Relaxed structures: GaAlPSb

In GaAlPSb, every P atom was replaced by N or As. Each began in the structure of GaAlPSb, and the atoms and the lattice relaxed within its symmetry.

GaAlPSb (P2/m), relaxed in r2SCAN (VASP):
{"group": "P2/m", "cell": {"a": 7.165, "b": 4.12, "c": 7.181, "beta": 109.0}, "sites": [["Al", "2m", 0.4066, 0, 0.3135], ["Ga", "2n", 0.0479, 0.5, 0.6865], ["P", "2m", 0.0511, 0, 0.1718], ["Sb", "2n", 0.4359, 0.5, 0.7983]]}

GaAlPSb (P2/m), relaxed in PBEsol (VASP):
{"group": "P2/m", "cell": {"a": 7.149, "b": 4.088, "c": 7.155, "beta": 108.7}, "sites": [["Al", "2m", 0.3146, 0, 0.4017], ["Ga", "2n", 0.3142, 0.5, 0.9519], ["P", "2m", 0.172, 0, 0.0481], ["Sb", "2n", 0.2028, 0.5, 0.5641]]}

GaAlPSb (P2/m), relaxed in MS0 (VASP):
{"group": "P2/m", "cell": {"a": 7.155, "b": 4.136, "c": 7.196, "beta": 109.1}, "sites": [["Al", "2m", 0.4043, 0, 0.3143], ["Ga", "2n", 0.0555, 0.5, 0.6896], ["P", "2m", 0.0471, 0, 0.1693], ["Sb", "2n", 0.4417, 0.5, 0.8004]]}

GaAlNSb (P2/m), unstable to distortion according to a learned potential, relaxed in PBEsol (VASP):
{"group": "P2/m", "cell": {"a": 6.409, "b": 3.159, "c": 8.389, "beta": 100.02}, "sites": [["Al", "2m", 0.4576, 0, 0.6451], ["Ga", "2n", 0.0738, 0.5, 0.7485], ["N", "2m", 0.1936, 0, 0.6936], ["Sb", "2n", 0.273, 0.5, 0.1244]]}

GaAlAsSb (P2/m), relaxed in PBEsol (VASP):
{"group": "P2/m", "cell": {"a": 7.273, "b": 4.187, "c": 7.334, "beta": 108.95}, "sites": [["Al", "2m", 0.4158, 0, 0.3163], ["As", "2m", 0.0543, 0, 0.1847], ["Ga", "2n", 0.0513, 0.5, 0.6803], ["Sb", "2n", 0.4354, 0.5, 0.7999]]}

GaAlAsSb (P2/m), relaxed in MS0 (VASP):
{"group": "P2/m", "cell": {"a": 7.287, "b": 4.224, "c": 7.368, "beta": 109.26}, "sites": [["Al", "2m", 0.4202, 0, 0.3162], ["As", "2m", 0.0561, 0, 0.1832], ["Ga", "2n", 0.0517, 0.5, 0.6811], ["Sb", "2n", 0.4355, 0.5, 0.802]]}

GaAlAsSb (P2/m), held on the lattice of GaAlPSb, relaxed in r2SCAN (VASP):
{"group": "P2/m", "cell": {"a": 7.159, "b": 4.122, "c": 7.179, "beta": 108.94}, "sites": [["Al", "2m", 0.4142, 0, 0.3166], ["As", "2m", 0.0531, 0, 0.1848], ["Ga", "2n", 0.0533, 0.5, 0.6806], ["Sb", "2n", 0.4368, 0.5, 0.7989]]}

GaAlAsSb (P2/m), held on the lattice of GaAlPSb, relaxed in PBEsol (VASP):
{"group": "P2/m", "cell": {"a": 7.133, "b": 4.107, "c": 7.142, "beta": 108.66}, "sites": [["Al", "2m", 0.3176, 0, 0.4068], ["As", "2m", 0.185, 0, 0.0466], ["Ga", "2n", 0.3199, 0.5, 0.9421], ["Sb", "2n", 0.2025, 0.5, 0.5591]]}
